Orthorhombic Sr4Ir2Pt2CN3 from first principles

Sr4Ir2Pt2CN3 was built from Sr2IrPtN2 (Pmmm) by replacing 25% of the N by C in an ordered pattern.

The geometry is from r2SCAN (500 eV cutoff) under symmetry constraints. Values from PBEsol and the machine-learned potential MACE-MPA-0 follow a separate relaxation.

Computing times, on virtual CPUs of a shared AMD EPYC server
Method | k-points | One run
r2SCAN | 7×7×7 | 2 min on 1 CPU
PBEsol | 7×7×7 | 84 s on 1 CPU
r2SCAN+SOC | 7×7×7 | 84 s on 4 CPUs
MACE-MPA-0 | n/a | under 1 s on 1 CPU
One run is the wall time to compute the 12-atom cell from scratch, at fixed geometry with those k-points, plus any analysis of its bands, orbitals and charges, which differs between methods.

The formation energy's elemental references include diamond-cubic C. The density of states is a broadened average over interpolated bands, and can be 20% or more from the value at the Fermi level itself.

Property | Method and value
Formation energy (eV/atom) | r2SCAN gives −0.704, PBEsol gives −0.595, MACE-MPA-0 gives −0.520
Volume per atom (Å³) | r2SCAN gives 18.95, PBEsol gives 18.48, MACE-MPA-0 gives 19.47
Bulk modulus (GPa) | PBEsol gives 112, MACE-MPA-0 gives 83
Density of states within 0.4 eV of E_F (states/eV per atom) | r2SCAN gives 0.29, PBEsol gives 0.30
Shear modulus (GPa) | PBEsol gives 53, MACE-MPA-0 gives 34
Debye temperature from elasticity (K) | PBEsol gives 309, MACE-MPA-0 gives 251

It has no band gap in r2SCAN.

At 0 K, r2SCAN finds no imaginary vibration at the zone centre.

data_Sr4Ir2Pt2CN3
_symmetry_space_group_name_H-M 'Fmmm'
_symmetry_Int_Tables_number 69
_cell_length_a 7.518
_cell_length_b 7.659
_cell_length_c 15.796
_cell_angle_alpha 90
_cell_angle_beta 90
_cell_angle_gamma 90
loop_
_atom_site_label
_atom_site_fract_x
_atom_site_fract_y
_atom_site_fract_z
C1 0 0 0.5
N1 0 0 0
N2 0.25 0.25 0.25
Sr1 0.245 0 0.128
Ir1 0 0.25 0.25
Pt1 0 0.2557 0